Computed properties of Ti2TaNb (Pmm2)

This crystal was built from TiMo (Pmmn) by replacing Mo by Nb, then making a 1 + 1 superlattice of Nb and Ta (010) planes ({110} on the underlying cubic axes).

We optimised the atoms and lattice with plane-wave r2SCAN in our DFT code, keeping the symmetry. We then ran the hybrid HSE06 (our DFT code) on the result. For comparison we relaxed it with PBEsol (our DFT code) and the machine-learned potential MACE-MPA-0.

Computing times, on virtual CPUs of a shared AMD EPYC server
Method | k-points | One run
r2SCAN (our DFT code) | 12×9×5 | 3.1 min on 1 CPU
r2SCAN (VASP) | 12×9×5 | not given
PBEsol (our DFT code) | 12×9×5 | 1.7 min on 1 CPU
r2SCAN+SOC (our DFT code) | 12×9×5 | 1.8 min on 4 CPUs
TASK (VASP) | 12×9×5 | not given
HSE06 (our DFT code) | 11×9×5 | 1.8 min on 8 CPUs
HISS (our DFT code) | 11×9×5 | 1.7 min on 8 CPUs
MACE-MPA-0 | n/a | under 1 s on 1 CPU
One run is the wall time to compute the 8-atom cell from scratch, at fixed geometry with those k-points, plus any analysis of its bands, orbitals and charges, which differs between methods.

A machine-learned potential finds that this structure, once disturbed, distorts and gains at least 13 meV per atom. HSE06 tends to make a metal's bands too wide and its moments too large, so a GGA is often nearer to measurement. The density of states is a broadened average over interpolated bands, and can be 20% or more from the value at the Fermi level itself.

{"space_group": "Pmm2 (No. 25)", "abc_angstrom": [3.349, 4.471, 9.401], "angles": [90, 90, 90], "sites": [["Ti", "1a", 0, 0, 0.0169], ["Ti", "1d", 0.5, 0.5, 0.9798], ["Ti", "1b", 0, 0.5, 0.7336], ["Ti", "1c", 0.5, 0, 0.2632], ["Ta", "1a", 0, 0, 0.5147], ["Nb", "1d", 0.5, 0.5, 0.4892], ["Nb", "1b", 0, 0.5, 0.2342], ["Ta", "1c", 0.5, 0, 0.7684]]}

At 0 K, PBEsol finds a vibration that is very soft or unstable. In r2SCAN it is unstable against its elements.

Method | Formation energy (eV/atom) | Volume per atom (Å³) | Density of states within 0.4 eV of E_F (states/eV per atom)
r2SCAN | 0.061 | 17.59 | 1.36
HSE06 | n/a | n/a | 1.02
PBEsol | 0.050 | 17.05 | 1.50
MACE-MPA-0 | 0.057 | 17.65 | n/a

It has no band gap in r2SCAN. It has none in HSE06 or HISS either.